Trigonal InSbAlP3 from first principles

This crystal was built from InGaAlP3 (P3m1; itself made from GaP by substitution) by replacing Ga by Sb.

Method
We optimised the atoms and lattice with plane-wave PBEsol in our DFT code, keeping the symmetry. For comparison we relaxed it with the machine-learned potential PET-OMAD-S.

Computing times, on virtual CPUs of a shared Intel Xeon (Granite Rapids) server
Method | k-points | One run
PBEsol (our DFT code) | 12×12×4 | 80 s on 1 CPU
r2SCAN (VASP) | 12×12×4 | not given
PET-OMAD-S | n/a | under 1 s on 1 CPU
One run is the wall time to compute the 6-atom cell from scratch, at fixed geometry with those k-points, plus any analysis of its bands, orbitals and charges, which differs between methods.

A machine-learned potential finds that this structure, once disturbed, distorts and gains at least 100 meV per atom. The density of states is a broadened average over interpolated bands, and can be 20% or more from the value at the Fermi level itself. PBEsol: This metal's shear constants change too much with the k-mesh or smearing to give. The formation energy's elemental references include orthorhombic P.

Structure
data_InSbAlP3
_symmetry_space_group_name_H-M 'P3m1'
_symmetry_Int_Tables_number 156
_cell_length_a 3.952
_cell_length_b 3.952
_cell_length_c 11.157
_cell_angle_alpha 90
_cell_angle_beta 90
_cell_angle_gamma 120
loop_
_atom_site_label
_atom_site_fract_x
_atom_site_fract_y
_atom_site_fract_z
Al1 0 0 0.989
P1 0 0 0.2052
P2 0.6667 0.3333 0.6052
P3 0.3333 0.6667 0.9306
Sb1 0.6667 0.3333 0.3246
In1 0.3333 0.6667 0.6954

Properties
Property | Method and value
Formation energy (eV/atom) | PBEsol gives −0.027, PET-OMAD-S gives −0.041
Volume per atom (Å³) | PBEsol gives 25.15, PET-OMAD-S gives 25.10
Density of states at E_F (states/eV per atom) | PBEsol gives 0.26

It has no band gap in PBEsol, and the states at the Fermi level are mainly P p and Sb p.

Stability
At 0 K, PET-OMAD-S finds it unstable against strain.